Relaxed structures: W2MoSi6

Films of W2MoSi6 with (001) faces were cut to different thicknesses. Each has the bulk's composition, and bare surfaces. Indices refer to the conventional cell of the ordered crystal (Immm). On the tetragonal axes of the simpler crystal in which Mo and W aren't told apart, (001) is of the type {100}. The in-plane lattice was held at the bulk's, and all atoms relaxed.

The (001) surface of W2MoSi6 (Immm), 4.8 Å film, relaxed in PBE (Quantum ESPRESSO):
9
Lattice="3.2249 0 0 0 7.8678 0 0 0 16.225" pbc="T T F"
Si 1.612 1.353 6.542
Si 1.612 6.515 6.542
W 1.612 3.934 6.682
Mo 0 0 8.113
Si 0 2.57 8.113
Si 0 5.298 8.113
W 1.612 3.934 9.543
Si 1.612 1.353 9.683
Si 1.612 6.515 9.683

The (001) surface of W2MoSi6 (Immm), 9.7 Å film, relaxed in PBE (Quantum ESPRESSO):
18
Lattice="3.2249 0 0 0 7.8678 0 0 0 21.0657" pbc="T T F"
Si 1.612 1.383 6.545
Si 1.612 6.485 6.545
W 1.612 3.934 6.655
Mo 0 0 8.129
Si 0 2.611 8.091
Si 0 5.257 8.091
Si 1.612 1.315 9.705
Si 1.612 6.553 9.705
W 1.612 3.934 9.751
W 0 0 11.315
Si 0 2.619 11.361
Si 0 5.249 11.361
Mo 1.612 3.934 12.937
Si 1.612 1.323 12.975
Si 1.612 6.545 12.975
W 0 0 14.411
Si 0 2.551 14.521
Si 0 5.317 14.521

The (001) surface of W2MoSi6 (Immm), 14.5 Å film, relaxed in PBE (Quantum ESPRESSO):
27
Lattice="3.2249 0 0 0 7.8678 0 0 0 25.9064" pbc="T T F"
Si 1.612 1.368 6.536
Si 1.612 6.5 6.536
W 1.612 3.934 6.656
Mo 0 0 8.146
Si 0 2.605 8.084
Si 0 5.263 8.084
Si 1.612 1.311 9.712
W 1.612 3.934 9.749
Si 1.612 6.556 9.712
W 0 0 11.345
Si 0 2.626 11.345
Si 0 5.242 11.345
Si 1.612 1.306 12.953
Mo 1.612 3.934 12.953
Si 1.612 6.561 12.953
W 0 0 14.561
Si 0 2.626 14.562
Si 0 5.242 14.562
Si 1.612 1.311 16.195
W 1.612 3.934 16.157
Si 1.612 6.556 16.195
Mo 0 0 17.761
Si 0 2.605 17.823
Si 0 5.263 17.823
W 1.612 3.934 19.251
Si 1.612 1.368 19.371
Si 1.612 6.5 19.371

The (001) surface of W2MoSi6 (Immm), 19.4 Å film, relaxed in PBE (Quantum ESPRESSO):
36
Lattice="3.2249 0 0 0 7.8678 0 0 0 30.7472" pbc="T T F"
Si 1.612 1.368 6.541
Si 1.612 6.499 6.541
W 1.612 3.934 6.654
Mo 0 0 8.143
Si 0 2.608 8.081
Si 0 5.26 8.081
Si 1.612 1.31 9.71
Si 1.612 6.558 9.71
W 1.612 3.934 9.753
W 0 0 11.346
Si 0 2.629 11.343
Si 0 5.239 11.343
Si 1.612 1.305 12.946
Si 1.612 6.563 12.946
Mo 1.612 3.934 12.961
W 0 0 14.564
Si 0 2.631 14.565
Si 0 5.236 14.565
Si 1.612 1.302 16.182
W 1.612 3.934 16.183
Si 1.612 6.565 16.182
Mo 0 0 17.786
Si 0 2.629 17.801
Si 0 5.239 17.801
Si 1.612 1.305 19.405
W 1.612 3.934 19.401
Si 1.612 6.563 19.405
W 0 0 20.994
Si 0 2.624 21.037
Si 0 5.244 21.037
Mo 1.612 3.934 22.604
Si 1.612 1.326 22.666
Si 1.612 6.542 22.666
W 0 0 24.093
Si 0 2.565 24.206
Si 0 5.302 24.206
